Relaxed structures: DyS

The outermost plane of Dy on both faces of a (110) film of DyS was replaced by Sc, Y or La. The film has 8 atoms in its cell. They relaxed, at the in-plane lattice that an earlier step gave it.

A (110) film of DyS, about 8 Å thick, spin-polarized, not the ground state, relaxed in PBEsol:
8
Lattice="3.8925 0 0 0 5.5049 0 0 0 18.8388" pbc="T T F"
S 1.946 0 6.449
Dy 1.946 2.752 6.701
Dy 0 0 8.376
S 0 2.752 8.489
S 1.946 0 10.349
Dy 1.946 2.752 10.462
Dy 0 0 12.138
S 0 2.752 12.39
